Relaxed structures: Y5Ni2Bi

In Y5Ni2Bi, every Ni atom was replaced by Pd or Pt. Each began in the structure of Y5Ni2Bi, and the atoms and the lattice relaxed within its symmetry.

Y5Pd2Bi (I4/mcm), relaxed in PBEsol (VASP):
{"group": "I4/mcm", "cell": {"a": 7.733, "c": 13.554}, "sites": [["Bi", "4a", 0, 0, 0.25], ["Pd", "8h", 0.1354, 0.3646, 0.5], ["Y", "4c", 0, 0, 0], ["Y", "16l", 0.1555, 0.3445, 0.1403]]}

Y5Pt2Bi (I4/mcm), relaxed in PBEsol (VASP):
{"group": "I4/mcm", "cell": {"a": 7.736, "c": 13.548}, "sites": [["Bi", "4a", 0, 0, 0.25], ["Pt", "8h", 0.1371, 0.3629, 0.5], ["Y", "4c", 0, 0, 0], ["Y", "16l", 0.1568, 0.3432, 0.1367]]}

Y5Pt2Bi (I4/mcm), held on the lattice of Y5Ni2Bi, relaxed in PBEsol (VASP):
{"group": "I4/mcm", "cell": {"a": 7.599, "c": 13.341}, "sites": [["Bi", "4a", 0, 0, 0.25], ["Pt", "8h", 0.1378, 0.3622, 0.5], ["Y", "4c", 0, 0, 0], ["Y", "16l", 0.1562, 0.3438, 0.1395]]}
